Trigonal Ta3WGe3 from first principles

This crystal was built from Ta3WC3 (R3m; itself made from Ta4C3 by substitution) by replacing C by Ge.

Method
r2SCAN: meta-GGA DFT (VASP), gave the structure
PBEsol: plane-wave DFT (VASP), relaxed for itself
MACE-MPA-0: machine-learned potential, relaxed for itself

Computing times, on virtual CPUs of a shared AMD EPYC server
Method | k-points | One run
r2SCAN (VASP) | 11×11×11 | 4 min on 8 CPUs
PBEsol (VASP) | 11×11×11 | 3.1 min on 4 CPUs
TASK (VASP) | 11×11×11 | 3.4 min on 8 CPUs
MACE-MPA-0 | n/a | under 1 s on 1 CPU
One run is the wall time to compute the 7-atom cell from scratch, at fixed geometry with those k-points, plus any analysis of its bands, orbitals and charges, which differs between methods.

The cell's proportions changed by 61% as it relaxed. A machine-learned potential finds that this structure, once disturbed, distorts and gains at least 143 meV per atom. The density of states is a broadened average over interpolated bands, and can be 20% or more from the value at the Fermi level itself.

Structure
The crystal is trigonal (R3m). Its primitive cell in extended XYZ format, in Å:
7
Lattice="-2.9422 0 0 1.4711 -2.548 0 1.4711 0.8493 15.5986" pbc="T T T"
Ge -1.471 -0.849 7.343
Ge 0 0 0.356
Ge 0 -1.699 11.803
Ta -1.471 -0.849 2.573
Ta 0 -1.699 5.097
Ta 0 0 9.58
W 1.471 -0.849 13.866

Stability
At 0 K, MACE-MPA-0 finds it unstable, with imaginary vibration at the zone centre (down to 53i cm⁻¹). In r2SCAN it is unstable against its elements.

Properties
Property | Method and value
Formation energy (eV/atom) | r2SCAN gives 0.240, PBEsol gives 0.141, MACE-MPA-0 gives 0.135
Volume per atom (Å³) | r2SCAN gives 16.71, PBEsol gives 16.43, MACE-MPA-0 gives 16.96
Density of states at E_F (states/eV per atom) | r2SCAN gives 0.80, PBEsol gives 0.83

It has no band gap in r2SCAN, and the states at the Fermi level are mainly Ta d and W d. With 15×15×15 k-points in place of 11×11×11, r2SCAN gives a density of states at E_F of 0.72 states/eV per atom.